KMnOF3 (Pbam)

The starting structure is that of CsVOF3 (Pbam), with V replaced by Mn, and Cs replaced by K.

Method
VASP relaxed the atoms and the lattice in PBE+U, with PBE PAW potentials (O, F, K_sv, Mn_pv), a 520 eV cutoff, Gaussian smearing of 0.05 eV, U = 3.9 eV on Mn d and 3×2×6 k-points along the computed cell's own vectors. r2SCAN was run once at that geometry, with no U, from the same starting spins. The spins are collinear and spin–orbit coupling is left out, so no moment has an orbital part. An atom's moment is the part within a sphere round it, so the atoms' moments needn't add up to the cell's. In a test, such moments on V to Ni lay typically 0.2 to 0.4 μB from measured ordered moments. In a test, a search of spin orders like the one below ended with antiparallel spins for three in four known antiferromagnets, and with parallel ones for seven in eight ferromagnets.

Computing times, on virtual CPUs of a shared server
Method | k-points | Work | Runs | Total CPU time
PBE+U (VASP) | 3×2×6 | 1 cell of 24 atoms, relaxed | 10 | 7.1 h
r2SCAN (VASP) | 3×2×6 | 1 cell of 24 atoms, fixed geometry | 1 | 1.8 h
A total includes any relaxation, mostly from another method's geometry, and further runs for band edges, spin states, other properties or references, whose cells and meshes can differ.

A machine-learned potential finds that the relaxed structure, once disturbed, distorts and gains about 7 meV per atom or more. In a metal, r2SCAN tends to overstate moments. The PBE+U formation energy is against the pure elements, each relaxed by the same method but with no U on Mn. It includes the fitted corrections of Wang et al. (2021) that the Materials Project uses: −0.687 eV for each O, −0.462 eV for each F and −1.668 eV for each Mn. In a test on known compounds, such values lay typically 0.05 eV per atom from measured enthalpies, and over 0.18 in one case of ten. It doesn't show whether the crystal is stable against other compounds.

Results
Net spin moment of the 24-atom cell: PBE+U gives 12.00 μB, r2SCAN gives 12.01 μB
Formation energy: PBE+U gives −2.453 eV/atom
Volume: PBE+U gives 15.02 Å³ per atom

In PBE+U the state given has antiparallel spins that don't cancel, and no gap or one of under 0.1 eV. Its spins started with sizes of 5 μB on Mn. The crystal was first relaxed from a start with parallel spins, and two other patterns of signs were then tried at that geometry. The first state is the one given. The nearest other had antiparallel spins that cancel, and lay within 1 meV per atom of Mn of it, above or below. So small a difference leaves the true order open. The relaxation kept the symmetry of the atoms and their starting spins. Any distortions of under 0.02 Å were then averaged out.

Structure
The crystal is orthorhombic, Pbam (No. 55), with a = 7.873 Å, b = 11.514 Å, c = 3.975 Å. These and the sites are of the conventional cell, and the computed one has 24 atoms.

Element | Site | Position | Spin moment in PBE+U (μB) | Spin moment in r2SCAN (μB)
O | 4g | 0.3809, 0.0532, 0 | −0.42 | −0.32
F | 4g | 0.0407, 0.1053, 0 | −0.01 | 0.01
F | 4h | 0.3156, 0.4607, 1/2 | −0.03 | 0.01
F | 4g | 0.2144, 0.3195, 0 | −0.02 | 0.01
K | 4h | 0.4695, 0.2063, 1/2 | 0.00 | 0.00
Mn | 4g | 0.3034, 0.4701, 0 | 3.47 | 3.24